Monoclinic Cs7K5In2As6 from first principles

Cs7K5In2As6 was built from Cs6InAs3 (P21/m) by replacing 41.7% of the Cs by K in an ordered pattern.

We optimised the atoms and lattice with plane-wave PBE in our DFT code, keeping the symmetry. We then ran the hybrid HSE06@PBE (GPAW) on the result. For comparison we relaxed it with the machine-learned potential PET-OMat-S.

Computing times, on virtual CPUs of a shared Intel Xeon (Granite Rapids) server
Method | k-points | One run
PBE (our DFT code) | 2×3×2 | 3.5 min on 2 CPUs
r2SCAN+D3(BJ)-ATM (our DFT code) | 2×3×2 | 2.3 min on 2 CPUs
HSE06@PBE (GPAW) | 1×2×1 | not given
PET-OMat-S | n/a | under 1 s on 1 CPU
One run is the wall time to compute the 20-atom cell from scratch, at fixed geometry with those k-points, plus any analysis of its bands, orbitals and charges, which differs between methods.

An atom moved by 1.9 Å as the cell relaxed, so its bonds may not be those that it was built with.

The crystal is monoclinic (Pm). Its primitive cell in extended XYZ format, in Å:
20
Lattice="10.3472 0 0.3658 0 6.3373 0 -1.9508 0 12.8157" pbc="T T T"
As 0.004 1.584 11.232
As 9.091 4.753 2.557
As 1.358 1.584 6.844
As 6.643 4.753 6.379
As 4.576 1.584 10.316
As 4.363 4.753 2.298
In 2.049 1.584 9.473
In 6.61 4.753 3.669
Cs 4.821 4.753 12.608
Cs 2.146 1.584 3.157
Cs 3.159 4.753 5.585
Cs 9.176 1.584 0.345
Cs 8.361 1.584 4.595
Cs -0.001 4.753 9.224
Cs 8.097 1.584 8.68
K 4.625 1.584 0.326
K 4.762 4.753 9.051
K 4.82 1.584 6.882
K 1.733 4.753 0.35
K -0.478 4.753 5.429

Property | Method and value
Band gap (eV) | PBE gives 0.45, HSE06@PBE gives 1.05
Formation energy (eV/atom) | PBE gives −0.387, PET-OMat-S gives −0.387
Volume per atom (Å³) | PBE gives 42.24, PET-OMat-S gives 42.17
Bulk modulus (GPa) | PET-OMat-S gives 9
Harmonic-mean electron mass (m_e) | PBE gives 0.189

In PBE the gap is nearly direct; the valence edge is mainly As p.

At 0 K, PET-OMat-S finds no imaginary vibration in a supercell of 40 atoms.